Relaxed structures: Hf6ZrNbN8

One point defect at a time was put into Hf6ZrNbN8: N vacancy (site 7 of 8); Zr-on-Hf antisite (site 2 of 6). The perfect cell has 48 atoms. Its lattice was held, and the atoms relaxed.

Hf6ZrNbN8 (Cm), relaxed in r2SCAN:
{"group": "Cm", "cell": {"a": 5.54, "b": 3.199, "c": 20.914, "beta": 95.07}, "sites": [["Hf", "2a", 0.0001, 0, 0.0002], ["Hf", "2a", 0.1251, 0.5, 0.8749], ["Hf", "2a", 0.1259, 0, 0.3778], ["Hf", "2a", 0.2496, 0, 0.7493], ["Hf", "2a", 0.2503, 0.5, 0.2507], ["Hf", "2a", 0.3754, 0, 0.1263], ["N", "2a", 0.0626, 0.5, 0.6877], ["N", "2a", 0.0628, 0, 0.1884], ["N", "2a", 0.1865, 0, 0.5595], ["N", "2a", 0.1877, 0.5, 0.063], ["N", "2a", 0.3121, 0.5, 0.4366], ["N", "2a", 0.3126, 0, 0.9378], ["N", "2a", 0.4375, 0.5, 0.8122], ["N", "2a", 0.4382, 0, 0.3145], ["Nb", "2a", 0.4996, 0, 0.4993], ["Zr", "2a", 0.3741, 0.5, 0.6219]]}

Hf6ZrNbN8 (Cm), relaxed in PBEsol:
{"group": "Cm", "cell": {"a": 5.507, "b": 3.179, "c": 20.798, "beta": 95.06}, "sites": [["Hf", "2a", 0.1247, 0.5, 0.8738], ["Hf", "2a", 0.2495, 0, 0.7489], ["Hf", "2a", 0.2505, 0.5, 0.251], ["Hf", "2a", 0.3741, 0.5, 0.6222], ["Hf", "2a", 0.375, 0, 0.1253], ["Hf", "2a", 0.4999, 0.5, 0.9998], ["N", "2a", 0.0618, 0.5, 0.6853], ["N", "2a", 0.0626, 0, 0.188], ["N", "2a", 0.1874, 0, 0.5622], ["N", "2a", 0.1875, 0.5, 0.0624], ["N", "2a", 0.3123, 0, 0.9369], ["N", "2a", 0.3137, 0.5, 0.441], ["N", "2a", 0.4372, 0.5, 0.8114], ["N", "2a", 0.4376, 0, 0.3129], ["Nb", "2a", 0.0003, 0.5, 0.5005], ["Zr", "2a", 0.126, 0, 0.3782]]}

A neutral N vacancy (site 7 of 8) in Hf6ZrNbN8 (Cm), 48-atom cell, relaxed in r2SCAN (doubtful: the cells may differ in a second way, such as a distortion that only some of them made, so their differences needn't come from the stated change):
47
Lattice="0 -5.5403 0 -4.7981 -2.7702 0 1.5994 -0.9234 -20.8325" pbc="T T T"
N -3.189 -5.546 -19.526
N -0.008 -5.545 -19.522
N -1.599 -2.761 -19.522
Hf -3.201 -7.385 -18.199
Hf -1.602 -4.616 -18.199
Hf 0.007 -1.851 -18.2
N -1.599 -6.464 -16.913
N -3.198 -3.693 -16.903
N 0 -3.694 -16.903
Hf -3.2 -5.54 -15.601
Hf 0.001 -5.54 -15.62
Hf -1.599 -2.771 -15.62
N -3.199 -7.397 -14.281
N -1.591 -4.612 -14.281
N -0.009 -1.842 -14.28
Hf -1.592 -6.468 -12.959
Hf -3.199 -3.684 -12.962
Hf -0.008 -3.699 -12.962
N -3.2 -5.539 -11.823
N 0.001 -5.538 -11.706
N -1.601 -2.772 -11.706
Nb -3.198 -7.253 -10.412
Nb -1.715 -4.684 -10.412
Nb 0.113 -1.912 -10.416
N -1.53 -6.504 -9.179
N -0.069 -3.732 -9.181
N -3.2 -3.614 -9.181
Zr -3.199 -5.54 -7.903
Zr 0 -5.541 -7.857
Zr -1.599 -2.77 -7.857
N -3.2 -7.392 -6.515
N -1.596 -4.614 -6.515
N -0.005 -1.844 -6.516
Hf -1.569 -6.481 -5.223
Hf -3.2 -3.656 -5.225
Hf -0.033 -3.711 -5.225
N 0 -5.54 -3.912
N -1.6 -2.771 -3.912
Hf -3.198 -7.418 -2.607
Hf -1.572 -4.602 -2.607
Hf -0.024 -1.833 -2.608
N -1.594 -6.467 -1.279
N -3.198 -3.689 -1.28
N -0.004 -3.697 -1.28
Hf -3.199 -5.54 -0.008
Hf -4.797 -2.771 -0.006
Hf -1.598 -2.771 -0.006

A neutral N vacancy (site 7 of 8) in Hf6ZrNbN8 (Cm), 48-atom cell, relaxed in PBEsol:
47
Lattice="0 -5.5067 0 -4.769 -2.7534 0 1.5897 -0.9178 -20.7166" pbc="T T T"
N -3.171 -5.512 -19.414
N -0.007 -5.511 -19.412
N -1.589 -2.745 -19.412
Hf -3.181 -7.341 -18.099
Hf -1.591 -4.588 -18.099
Hf 0.004 -1.838 -18.099
N -1.59 -6.425 -16.813
N -3.179 -3.671 -16.805
N 0 -3.671 -16.805
Hf -3.18 -5.507 -15.513
Hf 0.001 -5.506 -15.521
Hf -1.59 -2.754 -15.521
N -3.18 -7.346 -14.199
N -1.587 -4.587 -14.199
N -0.004 -1.833 -14.198
Hf -1.591 -6.424 -12.883
Hf -3.18 -3.67 -12.886
Hf -0.001 -3.671 -12.886
N -3.184 -5.504 -11.67
N 0.002 -5.505 -11.645
N -1.59 -2.756 -11.645
Nb -3.176 -7.31 -10.373
Nb -1.616 -4.608 -10.373
Nb 0.021 -1.848 -10.373
N -1.576 -6.432 -9.129
N -3.18 -3.656 -9.134
N -0.014 -3.678 -9.134
Zr -3.18 -5.507 -7.832
Zr 0.001 -5.506 -7.825
Zr -1.59 -2.754 -7.825
N -3.18 -7.34 -6.487
N -1.592 -4.589 -6.487
N 0.003 -1.837 -6.488
Hf -1.546 -6.45 -5.209
Hf -0.045 -3.696 -5.21
Hf -3.18 -3.62 -5.21
N 0.001 -5.506 -3.894
N -1.59 -2.755 -3.894
Hf -3.178 -7.388 -2.586
Hf -1.549 -4.567 -2.586
Hf -0.039 -1.813 -2.588
N -1.59 -6.424 -1.285
N -3.178 -3.672 -1.286
N 0.002 -3.672 -1.286
Hf -3.179 -5.507 -0.009
Hf -4.768 -2.754 -0.001
Hf -1.589 -2.754 -0.001

A neutral Zr-on-Hf antisite (site 2 of 6) in Hf6ZrNbN8 (Cm), 48-atom cell, relaxed in r2SCAN:
48
Lattice="0 -5.5403 0 -4.7981 -2.7702 0 1.5994 -0.9234 -20.8325" pbc="T T T"
N -3.17 -5.557 -19.542
N 0 -5.508 -19.542
N -1.627 -2.786 -19.542
Hf -3.199 -7.387 -18.205
Hf -1.599 -4.616 -18.205
Zr 0 -1.847 -18.197
N -1.63 -6.446 -16.884
N -3.168 -3.676 -16.884
N 0 -3.729 -16.884
Hf -3.206 -5.536 -15.607
Hf 0.001 -5.549 -15.607
Hf -1.591 -2.766 -15.607
N -3.199 -7.387 -14.277
N -1.599 -4.617 -14.277
N 0 -1.847 -14.271
Hf -1.599 -6.464 -12.955
Hf -3.2 -3.694 -12.954
Hf 0 -3.693 -12.954
N -3.199 -5.54 -11.736
N 0 -5.54 -11.732
N -1.6 -2.771 -11.732
Nb -3.197 -7.381 -10.429
Nb -1.604 -4.621 -10.429
Nb 0.001 -1.848 -10.428
N -1.597 -6.465 -9.174
N -3.199 -3.691 -9.177
N -0.002 -3.695 -9.177
Zr -3.198 -5.541 -7.877
Zr 0.001 -5.54 -7.877
Zr -1.599 -2.772 -7.877
N -3.198 -7.387 -6.508
N -1.599 -4.617 -6.508
N 0 -1.847 -6.508
Hf -1.6 -6.463 -5.229
Hf -3.199 -3.693 -5.224
Hf -0.001 -3.694 -5.224
N -3.198 -5.541 -3.916
N 0 -5.541 -3.916
N -1.599 -2.77 -3.916
Hf -3.195 -7.386 -2.613
Hf -1.598 -4.621 -2.613
Hf -0.002 -1.845 -2.613
N -1.6 -6.463 -1.305
N -3.199 -3.694 -1.299
N 0 -3.693 -1.299
Hf -3.19 -5.545 0
Hf -1.6 -2.76 -0.001
Hf -0.009 -0.005 -0.001

A neutral Zr-on-Hf antisite (site 2 of 6) in Hf6ZrNbN8 (Cm), 48-atom cell, relaxed in PBEsol:
48
Lattice="0 -5.5067 0 -4.769 -2.7534 0 1.5897 -0.9178 -20.7166" pbc="T T T"
N -3.157 -5.52 -19.428
N 0 -5.481 -19.428
N -1.612 -2.766 -19.428
Hf -3.18 -7.342 -18.103
Hf -1.59 -4.589 -18.103
Zr 0 -1.835 -18.099
N -1.613 -6.411 -16.792
N -3.156 -3.658 -16.792
N 0 -3.698 -16.792
Hf -3.184 -5.504 -15.511
Hf 0.001 -5.513 -15.511
Hf -1.584 -2.751 -15.511
N -3.179 -7.342 -14.194
N -1.59 -4.589 -14.194
N 0 -1.836 -14.19
Hf -1.589 -6.425 -12.884
Hf -3.18 -3.671 -12.883
Hf 0 -3.67 -12.883
N -3.179 -5.507 -11.644
N 0 -5.507 -11.644
N -1.59 -2.753 -11.644
Nb -3.179 -7.341 -10.368
Nb -1.591 -4.59 -10.368
Nb 0 -1.836 -10.367
N -1.589 -6.425 -9.135
N -3.179 -3.671 -9.136
N -0.001 -3.672 -9.136
Zr -3.179 -5.507 -7.835
Zr 0.001 -5.506 -7.836
Zr -1.59 -2.754 -7.836
N -3.179 -7.343 -6.484
N -1.589 -4.589 -6.484
N 0 -1.836 -6.484
Hf -1.59 -6.424 -5.205
Hf -3.18 -3.671 -5.202
Hf -0.001 -3.671 -5.202
N -3.179 -5.507 -3.899
N 0 -5.507 -3.898
N -1.589 -2.753 -3.898
Hf -3.177 -7.342 -2.603
Hf -1.589 -4.591 -2.603
Hf -0.001 -1.835 -2.603
N -1.59 -6.424 -1.299
N -3.18 -3.672 -1.295
N 0 -3.671 -1.295
Hf -3.173 -5.51 0.001
Hf -1.59 -2.746 0
Hf -0.006 -0.003 0
